Orthorhombic TiMoN2F4 from first principles

TiMoN2F4 was derived from GeMoN2F4 (Cm; itself made from PNF2 by substitution) by replacing Ge by Ti.

PBE+D3(BJ): plane-wave DFT (GPAW), gave the structure
r2SCANh: hybrid DFT (VASP), at the PBE+D3(BJ) geometry
PET-MAD-S 1.6+D3(BJ): machine-learned potential, relaxed for itself
GLLB-SC: DFT with a model potential (GPAW), at the PBE+D3(BJ) geometry

Computing times, on virtual CPUs of a shared server
Method | k-points | One run
PBE+D3(BJ) (GPAW) | 7×7×5 | 3.6 min on 4 CPUs
GLLB-SC (GPAW) | 7×7×5 | 5 min on 2 CPUs
r2SCANh (VASP) | 4×4×3 | not given
PET-MAD-S 1.6+D3(BJ) | n/a | under 1 s on 1 CPU
One run is the wall time to compute the 8-atom cell from scratch, at fixed geometry with those k-points, plus any analysis of its bands, orbitals and charges, which differs between methods.

A machine-learned potential finds that this structure, once disturbed, distorts and gains at least 83 meV per atom.

The crystal is orthorhombic (Amm2). Its primitive cell in POSCAR format:
TiMoN2F4
1.0
2.5048 -4.0278 -0.0001
2.5048 4.0278 -0.0001
0.0002 0 5.9359
N F Ti Mo
2 4 1 1
Direct
0.9982 0.9982 0.7157
0.9982 0.9982 0.2398
0.2609 0.6072 0.9777
0.7461 0.3833 0.4777
0.6072 0.2609 0.9777
0.3833 0.7461 0.4777
0.2107 0.2107 0.9777
0.7954 0.7954 0.4777

Ti has 2 F at 1.79 and 2 N at 1.88 Å; Mo has 2 F at 1.86 and 2 N at 1.74 Å.

Property | Method and value
Band gap (eV) | PBE+D3(BJ) gives 1.72, r2SCANh gives 2.58, GLLB-SC gives 3.05
Formation energy (eV/atom) | PBE+D3(BJ) gives −1.911, PET-MAD-S 1.6+D3(BJ) gives −2.144
Volume per atom (Å³) | PBE+D3(BJ) gives 14.97, PET-MAD-S 1.6+D3(BJ) gives 14.51

In PBE+D3(BJ) the gap is direct; the valence edge is mainly N p; the conduction edge is mainly Ti d and Mo d.

At 0 K, PET-MAD-S 1.6+D3(BJ) finds it unstable against strain.